Relaxed structures: BaIrNiSi2

In BaIrNiSi2, one Ni atom in 5 was replaced by Co or Pt. All runs used one cell of 25 atoms, in which the atoms and the lattice relaxed.

BaIrNiSi2 (I-4m2), relaxed in HISS:
{"group": "I-4m2", "cell": {"a": 3.884, "c": 13.083}, "sites": [["Ba", "2a", 0, 0, 0], ["Ir", "2c", 0, 0.5, 0.25], ["Ni", "2d", 0, 0.5, 0.75], ["Si", "4e", 0, 0, 0.3455]]}

BaIrNiSi2 (I-4m2), relaxed in HSE06:
{"group": "I-4m2", "cell": {"a": 3.905, "c": 13.022}, "sites": [["Ba", "2a", 0, 0, 0], ["Ir", "2c", 0, 0.5, 0.25], ["Ni", "2d", 0, 0.5, 0.75], ["Si", "4e", 0, 0, 0.3465]]}

Co substituting for Ni in BaIrNiSi2 (I-4m2), 1 in 5, relaxed in r2SCAN:
{"group": "I-4", "cell": {"a": 8.848, "c": 12.849}, "sites": [["Ba", "2b", 0, 0, 0.5], ["Ba", "8g", 0.1002, 0.7007, 0.0005], ["Co", "2d", 0, 0.5, 0.75], ["Ir", "2c", 0, 0.5, 0.25], ["Ir", "8g", 0.1004, 0.1996, 0.7498], ["Ni", "8g", 0.1006, 0.1999, 0.2505], ["Si", "4e", 0, 0, 0.1554], ["Si", "8g", 0.0978, 0.6955, 0.6554], ["Si", "8g", 0.0997, 0.6999, 0.3452]]}

Co substituting for Ni in BaIrNiSi2 (I-4m2), 1 in 5, relaxed in PBEsol:
{"group": "I-4", "cell": {"a": 8.866, "c": 12.235}, "sites": [["Ba", "2c", 0, 0.5, 0.25], ["Ba", "8g", 0.1002, 0.7987, 0.7505], ["Co", "2b", 0, 0, 0.5], ["Ir", "2a", 0, 0, 0], ["Ir", "8g", 0.1008, 0.3001, 0.4996], ["Ni", "8g", 0.1002, 0.3001, 0.0007], ["Si", "4f", 0, 0.5, 0.5983], ["Si", "8g", 0.0979, 0.804, 0.4012], ["Si", "8g", 0.0999, 0.8005, 0.0998]]}

Co substituting for Ni in BaIrNiSi2 (I-4m2), 1 in 5, relaxed in HISS:
{"group": "I-4", "cell": {"a": 8.726, "c": 12.948}, "sites": [["Ba", "2b", 0, 0, 0.5], ["Ba", "8g", 0.1003, 0.7006, 0.0001], ["Co", "2d", 0, 0.5, 0.75], ["Ir", "2c", 0, 0.5, 0.25], ["Ir", "8g", 0.1, 0.1983, 0.7494], ["Ni", "8g", 0.1017, 0.2006, 0.2504], ["Si", "4e", 0, 0, 0.1552], ["Si", "8g", 0.0978, 0.6936, 0.6564], ["Si", "8g", 0.0989, 0.7001, 0.3453]]}

Co substituting for Ni in BaIrNiSi2 (I-4m2), 1 in 5, relaxed in HSE06:
{"group": "I-4", "cell": {"a": 8.757, "c": 12.941}, "sites": [["Ba", "2b", 0, 0, 0.5], ["Ba", "8g", 0.1003, 0.7007, 0.0003], ["Co", "2d", 0, 0.5, 0.75], ["Ir", "2c", 0, 0.5, 0.25], ["Ir", "8g", 0.1001, 0.1987, 0.7495], ["Ni", "8g", 0.1014, 0.2004, 0.2506], ["Si", "4e", 0, 0, 0.1544], ["Si", "8g", 0.0976, 0.6936, 0.655], ["Si", "8g", 0.0992, 0.7, 0.3463]]}

Pt substituting for Ni in BaIrNiSi2 (I-4m2), 1 in 5, relaxed in r2SCAN:
{"group": "I-4", "cell": {"a": 8.948, "c": 12.735}, "sites": [["Ba", "2b", 0, 0, 0.5], ["Ba", "8g", 0.099, 0.6994, 0.9995], ["Ir", "2c", 0, 0.5, 0.25], ["Ir", "8g", 0.1022, 0.1982, 0.7508], ["Ni", "8g", 0.0957, 0.2004, 0.2482], ["Pt", "2d", 0, 0.5, 0.75], ["Si", "4e", 0, 0, 0.1544], ["Si", "8g", 0.1002, 0.6987, 0.3446], ["Si", "8g", 0.1035, 0.7104, 0.6547]]}

Pt substituting for Ni in BaIrNiSi2 (I-4m2), 1 in 5, relaxed in PBEsol:
{"group": "I-4", "cell": {"a": 8.973, "c": 12.073}, "sites": [["Ba", "2c", 0, 0.5, 0.25], ["Ba", "8g", 0.0987, 0.8014, 0.7495], ["Ir", "2a", 0, 0, 0], ["Ir", "8g", 0.1017, 0.301, 0.5011], ["Ni", "8g", 0.0951, 0.2999, 0.998], ["Pt", "2b", 0, 0, 0.5], ["Si", "4f", 0, 0.5, 0.6005], ["Si", "8g", 0.1008, 0.8009, 0.0987], ["Si", "8g", 0.1038, 0.7891, 0.3997]]}

Pt substituting for Ni in BaIrNiSi2 (I-4m2), 1 in 5, relaxed in HISS:
{"group": "I-4", "cell": {"a": 8.744, "c": 13.052}, "sites": [["Ba", "2b", 0, 0, 0.5], ["Ba", "8g", 0.0989, 0.6989, 0.9993], ["Ir", "2c", 0, 0.5, 0.25], ["Ir", "8g", 0.1015, 0.1963, 0.7503], ["Ni", "8g", 0.0983, 0.2013, 0.2477], ["Pt", "2d", 0, 0.5, 0.75], ["Si", "4e", 0, 0, 0.153], ["Si", "8g", 0.0985, 0.6997, 0.3458], ["Si", "8g", 0.1042, 0.7089, 0.6541]]}

Pt substituting for Ni in BaIrNiSi2 (I-4m2), 1 in 5, relaxed in HSE06:
{"group": "I-4", "cell": {"a": 8.797, "c": 12.976}, "sites": [["Ba", "2b", 0, 0, 0.5], ["Ba", "8g", 0.0989, 0.6989, 0.9994], ["Ir", "2c", 0, 0.5, 0.25], ["Ir", "8g", 0.1016, 0.1966, 0.7504], ["Ni", "8g", 0.0979, 0.2012, 0.2476], ["Pt", "2d", 0, 0.5, 0.75], ["Si", "4e", 0, 0, 0.1522], ["Si", "8g", 0.0986, 0.6996, 0.3466], ["Si", "8g", 0.1041, 0.7092, 0.6533]]}
